Relaxed structures: LaAlH6

Biaxial strain was applied to LaAlH6 in the (0001) plane. Positive strain is tensile. Indices refer to the conventional cell of the ordered crystal (R-3m). The atoms and the rest of the lattice relaxed, so that the only stress is the imposed one.

LaAlH6 (R-3m), -0.5% biaxial strain in the (0001) plane, relaxed in PBEsol (VASP):
{"group": "R-3m", "cell": {"a": 6.403, "c": 6.252}, "sites": [["Al", "3a", 0, 0, 0], ["H", "18h", 0.0949, 0.5475, 0.8456], ["La", "3b", 0, 0, 0.5]]}

LaAlH6 (R-3m), +0.5% biaxial strain in the (0001) plane, relaxed in PBEsol (VASP):
{"group": "R-3m", "cell": {"a": 6.467, "c": 6.243}, "sites": [["Al", "3a", 0, 0, 0], ["H", "18h", 0.0955, 0.5477, 0.8453], ["La", "3b", 0, 0, 0.5]]}

LaAlH6 (R-3m), +1% biaxial strain in the (0001) plane, relaxed in PBEsol (VASP):
{"group": "R-3m", "cell": {"a": 6.499, "c": 6.239}, "sites": [["Al", "3a", 0, 0, 0], ["H", "18h", 0.0958, 0.5479, 0.8452], ["La", "3b", 0, 0, 0.5]]}

LaAlH6 (R-3m), +1% biaxial strain in the (0001) plane, other dimensions held, relaxed in PBEsol (VASP):
{"group": "R-3m", "cell": {"a": 6.499, "c": 6.248}, "sites": [["Al", "3a", 0, 0, 0], ["H", "18h", 0.0958, 0.5479, 0.8452], ["La", "3b", 0, 0, 0.5]]}
